Relaxed structures: ScIrCoIn

In ScIrCoIn, every Ir atom was replaced by Ni, Ru, Pd or Pt. Each began in the structure of ScIrCoIn, and the atoms and the lattice relaxed within its symmetry.

ScIrCoIn (F-43m), relaxed in LDA (VASP):
{"group": "F-43m", "cell": {"a": 6.225}, "sites": [["Co", "4c", 0.25, 0.25, 0.25], ["In", "4b", 0, 0, 0.5], ["Ir", "4d", 0.25, 0.25, 0.75], ["Sc", "4a", 0, 0, 0]]}

ScIrCoIn (F-43m), relaxed in GAM (VASP):
{"group": "F-43m", "cell": {"a": 6.388}, "sites": [["Co", "4c", 0.25, 0.25, 0.25], ["In", "4b", 0, 0, 0.5], ["Ir", "4d", 0.25, 0.25, 0.75], ["Sc", "4a", 0, 0, 0]]}

ScNiCoIn (F-43m), spin-polarized, relaxed in PBEsol (our DFT code):
{"group": "F-43m", "cell": {"a": 6.163}, "sites": [["Co", "4c", 0.25, 0.25, 0.25], ["In", "4b", 0, 0, 0.5], ["Ni", "4d", 0.25, 0.25, 0.75], ["Sc", "4a", 0, 0, 0]]}

ScNiCoIn (F-43m), spin-polarized, relaxed in LDA (VASP) (doubtful):
{"group": "F-43m", "cell": {"a": 6.088}, "sites": [["Co", "4c", 0.25, 0.25, 0.25], ["In", "4b", 0, 0, 0.5], ["Ni", "4d", 0.25, 0.25, 0.75], ["Sc", "4a", 0, 0, 0]]}

ScNiCoIn (F-43m), spin-polarized, relaxed in GAM (VASP):
{"group": "F-43m", "cell": {"a": 6.33}, "sites": [["Co", "4c", 0.25, 0.25, 0.25], ["In", "4b", 0, 0, 0.5], ["Ni", "4d", 0.25, 0.25, 0.75], ["Sc", "4a", 0, 0, 0]]}

ScNiCoIn (F-43m), spin-polarized, relaxed in HSE06 (our DFT code):
{"group": "F-43m", "cell": {"a": 6.301}, "sites": [["Co", "4c", 0.25, 0.25, 0.25], ["In", "4b", 0, 0, 0.5], ["Ni", "4d", 0.25, 0.25, 0.75], ["Sc", "4a", 0, 0, 0]]}

ScRuCoIn (F-43m), relaxed in PBEsol (our DFT code):
{"group": "F-43m", "cell": {"a": 6.257}, "sites": [["Co", "4c", 0.25, 0.25, 0.25], ["In", "4b", 0, 0, 0.5], ["Ru", "4d", 0.25, 0.25, 0.75], ["Sc", "4a", 0, 0, 0]]}

ScRuCoIn (F-43m), relaxed in LDA (VASP):
{"group": "F-43m", "cell": {"a": 6.201}, "sites": [["Co", "4c", 0.25, 0.25, 0.25], ["In", "4b", 0, 0, 0.5], ["Ru", "4d", 0.25, 0.25, 0.75], ["Sc", "4a", 0, 0, 0]]}

ScRuCoIn (F-43m), relaxed in GAM (VASP):
{"group": "F-43m", "cell": {"a": 6.386}, "sites": [["Co", "4c", 0.25, 0.25, 0.25], ["In", "4b", 0, 0, 0.5], ["Ru", "4d", 0.25, 0.25, 0.75], ["Sc", "4a", 0, 0, 0]]}

ScRuCoIn (F-43m), relaxed in HSE06 (our DFT code):
{"group": "F-43m", "cell": {"a": 6.294}, "sites": [["Co", "4c", 0.25, 0.25, 0.25], ["In", "4b", 0, 0, 0.5], ["Ru", "4d", 0.25, 0.25, 0.75], ["Sc", "4a", 0, 0, 0]]}

ScPdCoIn (F-43m), spin-polarized, relaxed in PBEsol (our DFT code):
{"group": "F-43m", "cell": {"a": 6.329}, "sites": [["Co", "4c", 0.25, 0.25, 0.25], ["In", "4b", 0, 0, 0.5], ["Pd", "4d", 0.25, 0.25, 0.75], ["Sc", "4a", 0, 0, 0]]}

ScPdCoIn (F-43m), spin-polarized, relaxed in LDA (VASP) (doubtful):
{"group": "F-43m", "cell": {"a": 6.255}, "sites": [["Co", "4c", 0.25, 0.25, 0.25], ["In", "4b", 0, 0, 0.5], ["Pd", "4d", 0.25, 0.25, 0.75], ["Sc", "4a", 0, 0, 0]]}

ScPdCoIn (F-43m), spin-polarized, relaxed in GAM (VASP):
{"group": "F-43m", "cell": {"a": 6.505}, "sites": [["Co", "4c", 0.25, 0.25, 0.25], ["In", "4b", 0, 0, 0.5], ["Pd", "4d", 0.25, 0.25, 0.75], ["Sc", "4a", 0, 0, 0]]}

ScPdCoIn (F-43m), spin-polarized, relaxed in HSE06 (our DFT code):
{"group": "F-43m", "cell": {"a": 6.472}, "sites": [["Co", "4c", 0.25, 0.25, 0.25], ["In", "4b", 0, 0, 0.5], ["Pd", "4d", 0.25, 0.25, 0.75], ["Sc", "4a", 0, 0, 0]]}

ScPtCoIn (F-43m), spin-polarized, relaxed in PBEsol (our DFT code):
{"group": "F-43m", "cell": {"a": 6.347}, "sites": [["Co", "4c", 0.25, 0.25, 0.25], ["In", "4b", 0, 0, 0.5], ["Pt", "4d", 0.25, 0.25, 0.75], ["Sc", "4a", 0, 0, 0]]}

ScPtCoIn (F-43m), spin-polarized, relaxed in LDA (VASP):
{"group": "F-43m", "cell": {"a": 6.286}, "sites": [["Co", "4c", 0.25, 0.25, 0.25], ["In", "4b", 0, 0, 0.5], ["Pt", "4d", 0.25, 0.25, 0.75], ["Sc", "4a", 0, 0, 0]]}

ScPtCoIn (F-43m), spin-polarized, relaxed in GAM (VASP):
{"group": "F-43m", "cell": {"a": 6.494}, "sites": [["Co", "4c", 0.25, 0.25, 0.25], ["In", "4b", 0, 0, 0.5], ["Pt", "4d", 0.25, 0.25, 0.75], ["Sc", "4a", 0, 0, 0]]}

ScPtCoIn (F-43m), spin-polarized, relaxed in HSE06 (our DFT code):
{"group": "F-43m", "cell": {"a": 6.464}, "sites": [["Co", "4c", 0.25, 0.25, 0.25], ["In", "4b", 0, 0, 0.5], ["Pt", "4d", 0.25, 0.25, 0.75], ["Sc", "4a", 0, 0, 0]]}

ScNiCoIn (F-43m), held on the lattice of ScIrCoIn, spin-polarized, relaxed in r2SCAN (our DFT code):
{"group": "F-43m", "cell": {"a": 6.312}, "sites": [["Co", "4c", 0.25, 0.25, 0.25], ["In", "4b", 0, 0, 0.5], ["Ni", "4d", 0.25, 0.25, 0.75], ["Sc", "4a", 0, 0, 0]]}

ScNiCoIn (F-43m), held on the lattice of ScIrCoIn, spin-polarized, relaxed in PBEsol (our DFT code):
{"group": "F-43m", "cell": {"a": 6.274}, "sites": [["Co", "4c", 0.25, 0.25, 0.25], ["In", "4b", 0, 0, 0.5], ["Ni", "4d", 0.25, 0.25, 0.75], ["Sc", "4a", 0, 0, 0]]}

ScNiCoIn (F-43m), held on the lattice of ScIrCoIn, spin-polarized, relaxed in LDA (VASP) (doubtful):
{"group": "F-43m", "cell": {"a": 6.225}, "sites": [["Co", "4c", 0.25, 0.25, 0.25], ["In", "4b", 0, 0, 0.5], ["Ni", "4d", 0.25, 0.25, 0.75], ["Sc", "4a", 0, 0, 0]]}

ScNiCoIn (F-43m), held on the lattice of ScIrCoIn, spin-polarized, relaxed in GAM (VASP):
{"group": "F-43m", "cell": {"a": 6.388}, "sites": [["Co", "4c", 0.25, 0.25, 0.25], ["In", "4b", 0, 0, 0.5], ["Ni", "4d", 0.25, 0.25, 0.75], ["Sc", "4a", 0, 0, 0]]}

ScNiCoIn (F-43m), held on the lattice of ScIrCoIn, spin-polarized, relaxed in HSE06 (our DFT code):
{"group": "F-43m", "cell": {"a": 6.304}, "sites": [["Co", "4c", 0.25, 0.25, 0.25], ["In", "4b", 0, 0, 0.5], ["Ni", "4d", 0.25, 0.25, 0.75], ["Sc", "4a", 0, 0, 0]]}
